Relaxed structures: HfTi4C5

Films of HfTi4C5 were cut with (100) or (110) faces. Each has the bulk's composition, and bare surfaces. Indices refer to the conventional cell of the ordered crystal (C2/m). On the cubic axes of the simpler crystal in which Ti and Hf aren't told apart, (100) is of the type {211} and (110) is of the type {321}. The in-plane lattice was held at the bulk's, and all atoms relaxed.

The (100) surface of HfTi4C5 (C2/m), 8.9 Å film, relaxed in r2SCAN:
20
Lattice="7.6181 0 0 0 3.112 0 0 0 21.0832" pbc="T T F"
C 4.203 0 6.663
Ti 7.523 0 6.739
C 1.042 1.556 7.262
Ti 5.089 1.556 7.569
Hf 2.571 0 8.149
C 6.395 0 8.381
C 3.826 1.556 9.196
Ti 7.585 1.556 9.257
C 1.267 0 10.084
Ti 5.088 0 10.192
Ti 2.515 1.556 10.891
C 6.336 1.556 10.999
Ti 0.018 0 11.826
C 3.776 0 11.888
C 1.208 1.556 12.702
Hf 5.032 1.556 12.935
Ti 2.514 0 13.514
C 6.561 0 13.821
Ti 0.08 1.556 14.344
C 3.399 1.556 14.42

The (100) surface of HfTi4C5 (C2/m), 8.9 Å film, relaxed in PBEsol:
20
Lattice="7.5556 0 0 0 3.0889 0 0 0 21.0832" pbc="T T F"
C 4.179 0 6.666
Ti 7.454 0 6.756
C 1.043 1.544 7.288
Ti 5.064 1.544 7.595
Hf 2.543 0 8.174
C 6.331 0 8.402
C 3.807 1.544 9.208
Ti 7.529 1.544 9.266
C 1.254 0 10.083
Ti 5.044 0 10.19
Ti 2.496 1.544 10.893
C 6.287 1.544 11
Ti 0.011 0 11.817
C 3.734 0 11.876
C 1.209 1.544 12.681
Hf 4.997 1.544 12.909
Ti 2.477 0 13.488
C 6.497 0 13.795
Ti 0.086 1.544 14.328
C 3.361 1.544 14.417

The (110) surface of HfTi4C5 (C2/m), 8.8 Å film, relaxed in r2SCAN:
30
Lattice="5.3833 0.0018 0 -1.7952 6.7185 0 0 0 21.1688" pbc="T T F"
C 1.52 0.438 6.592
Ti 3.142 3.919 6.684
C 3.957 2.294 7.168
Ti 0.39 5.469 7.284
Hf 4.974 0.351 7.537
C 1.437 3.671 7.609
Ti 2.241 1.615 8.178
C 4.034 4.989 8.201
Ti -0.456 3.113 8.841
C 1.305 6.442 8.804
C 0.466 1.241 9.356
Ti 2.234 4.556 9.434
C 3.106 2.679 10.024
Ti -0.467 5.967 10.071
Hf 4.032 0.722 10.584
C 0.443 4.08 10.584
Ti 1.353 2.194 11.098
C 3.164 5.484 11.144
Ti 4.036 3.607 11.735
C 2.215 0.202 11.813
Ti 1.342 5.048 12.328
C -0.419 1.719 12.365
C 2.236 3.173 12.968
Ti -1.355 6.546 12.991
Hf 3.09 1.093 13.632
C -0.551 4.49 13.56
Ti 0.496 2.692 13.885
C 2.312 5.869 14.001
Ti 3.127 4.244 14.485
C 1.161 1.005 14.577

The (110) surface of HfTi4C5 (C2/m), 8.8 Å film, relaxed in PBEsol:
30
Lattice="5.3394 0 0 -1.7827 6.6661 0 0 0 21.1688" pbc="T T F"
C 1.525 0.448 6.617
Ti 3.113 3.909 6.706
C 3.924 2.279 7.179
Ti 0.395 5.417 7.299
Hf 4.93 0.341 7.56
C 1.414 3.627 7.638
Ti 2.228 1.616 8.217
C 4.002 4.955 8.224
C 1.295 6.39 8.815
Ti -0.447 3.093 8.86
C 0.469 1.227 9.367
Ti 2.214 4.52 9.447
C 3.082 2.659 10.021
Ti -0.463 5.926 10.062
Hf 3.999 0.715 10.584
C 0.438 4.048 10.584
Ti 1.339 2.17 11.107
C 3.134 5.438 11.148
Ti 4.002 3.576 11.722
C 2.19 0.203 11.802
Ti 1.324 5.003 12.309
C -0.418 1.707 12.354
C 2.214 3.142 12.945
Ti -1.352 6.48 12.952
C -0.538 4.469 13.531
Hf 3.069 1.089 13.609
Ti 0.482 2.679 13.87
C 2.292 5.817 13.99
Ti 3.103 4.187 14.463
C 1.134 0.982 14.552
